Orthorhombic Ge8SiC from first principles

The starting structure is that of Ge (Fd-3m), with 1/10 of the Ge replaced by C and 1/10 of the Ge replaced by Si in one ordered arrangement.

How was it computed?
We optimised the atoms and lattice with plane-wave PBE in VASP, keeping the symmetry. For comparison we relaxed it with the machine-learned potential PET-OMat-S and r2SCAN+rVV10 (VASP).

Computing times, on virtual CPUs of a shared server
Method | k-points | One run
PBE (VASP) | 8×8×8 | 2.4 min on 8 CPUs
r2SCAN+rVV10 (VASP) | 8×8×8 | 3 min on 12 CPUs
PET-OMat-S | n/a | under 1 s on 1 CPU
One run is the wall time to compute the 10-atom cell from scratch, at fixed geometry with those k-points, plus any analysis of its bands, orbitals and charges, which differs between methods.

The density of states is a broadened average over interpolated bands, and can be 20% or more from the value at the Fermi level itself. The formation energy's elemental references include diamond-cubic C. The k-mesh alone can make changes of about 3% in the density of states, so its trend here is hardly resolved.

Where are the atoms?
data_Ge8SiC
_symmetry_space_group_name_H-M 'Imm2'
_symmetry_Int_Tables_number 44
_cell_length_a 3.884
_cell_length_b 3.888
_cell_length_c 27.665
_cell_angle_alpha 90
_cell_angle_beta 90
_cell_angle_gamma 90
loop_
_atom_site_label
_atom_site_fract_x
_atom_site_fract_y
_atom_site_fract_z
C1 0 0 0.1995
Si1 0 0 0.0033
Ge1 0 0.5 0.0545
Ge2 0 0 0.6081
Ge3 0.5 0 0.1617
Ge4 0 0.5 0.2372
Ge5 0 0 0.7911
Ge6 0.5 0 0.3443
Ge7 0 0 0.3982
Ge8 0 0.5 0.4521

What does the calculation predict?
Property | Method and value
Formation energy (eV/atom) | PBE gives 0.266, PET-OMat-S gives 0.254
Volume per atom (Å³) | PBE gives 20.89, PET-OMat-S gives 20.80, r2SCAN+rVV10 gives 20.10
Bulk modulus (GPa) | PET-OMat-S gives 70
Density of states at E_F (states/eV per atom) | PBE gives 0.11, r2SCAN+rVV10 gives 0.05

It has no band gap in PBE.

What is known of its stability?
At 0 K, PET-OMat-S finds no imaginary vibration in a supercell of 40 atoms. In PBE it is unstable against its elements.